Trigonal Na2Li2TeSe from first principles

Na2Li2TeSe was derived from Na2Li2SSe (R3m; itself made from Li2S by substitution) by replacing S by Te.

How was it computed?
We optimised the atoms and lattice with plane-wave PBEsol in VASP, keeping the symmetry. We then ran G0W0@PBE (VASP) on the result. For comparison we relaxed it with the machine-learned potential SevenNet-0.

Computing times, on virtual CPUs of a shared server
Method | k-points | One run
PBEsol (VASP) | 7×7×7 | not given
r2SCAN (GPAW) | 7×7×7 | 6.3 min on 2 CPUs
HSE06@PBE (GPAW) | 4×4×4 | 3 min on 2 CPUs
G0W0@PBE (VASP) | 3×3×3 | not given
SevenNet-0 | n/a | under 1 s on 1 CPU
One run is the wall time to compute the 6-atom cell from scratch, at fixed geometry with those k-points, plus any analysis of its bands, orbitals and charges, which differs between methods.

The G0W0@PBE gap is rough, as its k-mesh is coarse. Spin-orbit coupling is left out of the properties listed below, though the crystal holds Te.

Where are the atoms?
{"space_group": "R3m (No. 160, hexagonal axes)", "abc_angstrom": [4.722, 4.722, 23.036], "angles": [90, 90, 120], "sites": [["Li", "3a", 0, 0, 0.371], ["Li", "3a", 0, 0, 0.8797], ["Na", "3a", 0, 0, 0.1195], ["Na", "3a", 0, 0, 0.6304], ["Te", "3a", 0, 0, 0.501], ["Se", "3a", 0, 0, 0.9984]]}

What does the calculation predict?
Property | Method and value
Band gap (eV) | PBEsol gives 2.07, G0W0@PBE gives 3.62
Formation energy (eV/atom) | PBEsol gives −0.990, SevenNet-0 gives −1.022
Volume per atom (Å³) | PBEsol gives 24.71, SevenNet-0 gives 25.55
Bulk modulus (GPa) | PBEsol gives 26, SevenNet-0 gives 22
Harmonic-mean electron mass (m_e) | PBEsol gives 0.247

In PBEsol the gap is direct; the valence edge is mainly Te p; the conduction edge is mainly Se s, Na s and Te s.

What is known of its stability?
At 0 K, PBEsol finds no imaginary vibration at the zone centre.